Cd3Hg2STe4 (Cm)

Cd3Hg2STe4 was derived from Hg5STe4 (Imm2; itself made from HgTe by substitution) by replacing 60% of the Hg by Cd in an ordered pattern.

How was it computed?
PBEsol: plane-wave DFT (VASP), gave the structure
B3LYP: hybrid DFT (VASP), at the PBEsol geometry
PET-MAD-S 1.6: machine-learned potential, relaxed for itself

Computing times, on virtual CPUs of a shared server
Method | k-points | One run
PBEsol (VASP) | 5×5×5 | 3.2 min on 2 CPUs
revTPSS (VASP) | 5×5×5 | 5.4 min on 4 CPUs
B3LYP (VASP) | 3×3×3 | 5.7 min on 16 CPUs
PET-MAD-S 1.6 | n/a | under 1 s on 1 CPU
One run is the wall time to compute the 10-atom cell from scratch, at fixed geometry with those k-points, plus any analysis of its bands, orbitals and charges, which differs between methods.

Spin-orbit coupling is left out of the properties listed below, though the crystal holds Hg and Te. The formation energy's elemental references include the S8 molecule.

Where are the atoms?
The crystal is monoclinic (Cm). Its primitive cell in extended XYZ format, in Å:
10
Lattice="-4.518 0 0 0 0.0013 -6.3297 2.259 -11.3037 -3.1626" pbc="T T T"
S -2.259 -11.299 -4.75
Te 0 -9.123 -7.899
Te -2.259 -6.898 -4.751
Te 0 -4.405 -1.566
Te -2.259 -2.179 -4.731
Cd 0 -6.749 -6.394
Cd 0 -2.011 -6.387
Cd -2.259 -9.28 -3.225
Hg -2.259 -4.567 -3.225
Hg -2.259 -0.002 -2.952

What is known of its stability?
At 0 K, PET-MAD-S 1.6 finds no imaginary vibration in a supercell of 40 atoms. Its PBEsol energy of mixing from Hg5STe4 and Cd5STe4 in the Imm2 structure is +7 meV/atom.

What does the calculation predict?
Property | PBEsol | B3LYP | PET-MAD-S 1.6
Band gap (eV) | 0.00 | 0.96 | n/a
Formation energy (eV/atom) | −0.294 | n/a | −0.443
Volume per atom (Å³) | 32.33 | n/a | 33.21
Bulk modulus (GPa) | n/a | n/a | 40

It has no band gap in PBEsol.